Relaxed structures: Ba3In2P4

In Ba3In2P4, every In atom was replaced by Sb, Tl or Bi. Each began in the structure of Ba3In2P4, and the atoms and the lattice relaxed within its symmetry.

Ba3In2P4 (C2/c), relaxed in r2SCAN (VASP):
{"group": "C2/c", "cell": {"a": 14.064, "b": 10.91, "c": 7.124, "beta": 90.33}, "sites": [["Ba", "4e", 0, 0.0991, 0.25], ["Ba", "8f", 0.123, 0.3704, 0.545], ["In", "8f", 0.2036, 0.1222, 0.9155], ["P", "8f", 0.1168, 0.3249, 0.0259], ["P", "8f", 0.1581, 0.0848, 0.569]]}

Ba3In2P4 (C2/c), relaxed in PBEsol (VASP):
{"group": "C2/c", "cell": {"a": 13.894, "b": 10.781, "c": 7.015, "beta": 90.13}, "sites": [["Ba", "4e", 0, 0.0984, 0.25], ["Ba", "8f", 0.1228, 0.3713, 0.9555], ["In", "8f", 0.2036, 0.1228, 0.5853], ["P", "8f", 0.1152, 0.326, 0.4722], ["P", "8f", 0.1574, 0.0871, 0.9351]]}

Ba3Sb2P4 (C2/c), unstable to distortion according to a learned potential, relaxed in PBEsol (VASP):
{"group": "C2/c", "cell": {"a": 13.623, "b": 12.328, "c": 6.524, "beta": 91.63}, "sites": [["Ba", "4e", 0, 0.1233, 0.25], ["Ba", "8f", 0.1217, 0.3715, 0.9473], ["P", "8f", 0.1049, 0.3735, 0.4322], ["P", "8f", 0.1569, 0.0879, 0.9177], ["Sb", "8f", 0.2127, 0.108, 0.548]]}

Ba3Tl2P4 (C2/c), relaxed in PBEsol (VASP):
{"group": "C2/c", "cell": {"a": 13.903, "b": 10.882, "c": 7.1, "beta": 91.01}, "sites": [["Ba", "4e", 0, 0.099, 0.25], ["Ba", "8f", 0.1237, 0.3731, 0.9552], ["P", "8f", 0.1127, 0.3287, 0.4719], ["P", "8f", 0.1542, 0.0911, 0.9417], ["Tl", "8f", 0.202, 0.1225, 0.5902]]}

Ba3Bi2P4 (C2/c), held on the lattice of Ba3In2P4, relaxed in r2SCAN (VASP):
{"group": "C2/c", "cell": {"a": 14.058, "b": 10.91, "c": 7.13, "beta": 90.35}, "sites": [["Ba", "4e", 0, 0.0814, 0.25], ["Ba", "8f", 0.1218, 0.3668, 0.6013], ["Bi", "8f", 0.2241, 0.1232, 0.883], ["P", "8f", 0.0606, 0.3525, 0.152], ["P", "8f", 0.1638, 0.0831, 0.5451]]}

Ba3Bi2P4 (C2/c), held on the lattice of Ba3In2P4, relaxed in PBEsol (VASP):
{"group": "C2/c", "cell": {"a": 13.886, "b": 10.78, "c": 7.023, "beta": 90.09}, "sites": [["Ba", "4e", 0, 0.078, 0.25], ["Ba", "8f", 0.121, 0.3677, 0.8975], ["Bi", "8f", 0.2229, 0.1244, 0.6134], ["P", "8f", 0.062, 0.3505, 0.3501], ["P", "8f", 0.1638, 0.0875, 0.9595]]}
